Crystal record: Ni5In3 (Cmmm)

The starting structure is a calculated one from the Alexandria database (agm002167825).

Structure relaxed by r2SCAN in our DFT code. Relaxed separately: the hybrid HSE06 (our DFT code), PBEsol (our DFT code) and the machine-learned potential SevenNet-l3i5.

Computing times, on virtual CPUs of a shared AMD EPYC server
Method | k-points | One run
r2SCAN (our DFT code) | 8×8×10 | 97 s on 1 CPU
r2SCAN (VASP) | 8×8×10 | not given
PBEsol (our DFT code) | 8×8×10 | 68 s on 1 CPU
r2SCAN (our DFT code, second run) | 8×8×10 | 60 s on 1 CPU
HSEsol (our DFT code) | 7×7×8 | 62 s on 8 CPUs
HSE06 (our DFT code) | 7×7×8 | 51 s on 8 CPUs
SevenNet-l3i5 | n/a | under 1 s on 1 CPU
One run is the wall time to compute the 8-atom cell from scratch, at fixed geometry with those k-points, plus any analysis of its bands, orbitals and charges, which differs between methods.

A machine-learned potential finds that this structure, once disturbed, distorts and gains at least 11 meV per atom. The properties listed below are for a state with no moment on Ni. HSE06 tends to make a metal's bands too wide and its moments too large, so a GGA is often nearer to measurement. The density of states is a broadened average over interpolated bands, and can be 20% or more from the value at the Fermi level itself. The k-mesh alone can make changes of about 3% in the density of states, so its trend here is hardly resolved. A review of the runs doubts the density of states from HSEsol (our DFT code) and HSE06 (our DFT code), as the k-mesh, or the interpolation on it, may be too coarse.

Property | r2SCAN | HSE06 | PBEsol | SevenNet-l3i5
Formation energy (eV/atom) | −0.060 | −0.107 | −0.090 | −0.081
Volume per atom (Å³) | 13.91 | 13.94 | 13.73 | 14.43
Bulk modulus (GPa) | n/a | n/a | 154 | 133
Density of states at E_F (states/eV per atom) | 0.57 | 0.42 | 0.58 | n/a
Shear modulus (GPa) | n/a | n/a | 45 | 33
Debye temperature from elasticity (K) | n/a | n/a | 304 | 262
Highest phonon at Γ (cm⁻¹) | n/a | n/a | 241 | 222

It has no band gap in r2SCAN, and the states at the Fermi level are mainly Ni d. It has none in HSEsol or HSE06 either.

At 0 K, PBEsol finds no imaginary vibration at the zone centre, though SevenNet-l3i5 finds it unstable, with imaginary vibration in a supercell of 64 atoms (down to 53i cm⁻¹).

data_Ni5In3
_symmetry_space_group_name_H-M 'Cmmm'
_symmetry_Int_Tables_number 65
_cell_length_a 6.969
_cell_length_b 8.003
_cell_length_c 3.989
_cell_angle_alpha 90
_cell_angle_beta 90
_cell_angle_gamma 90
loop_
_atom_site_label
_atom_site_fract_x
_atom_site_fract_y
_atom_site_fract_z
Ni1 0 0 0
Ni2 0.25 0.25 0
Ni3 0.2677 0 0.5
In1 0 0.5 0
In2 0 0.2196 0.5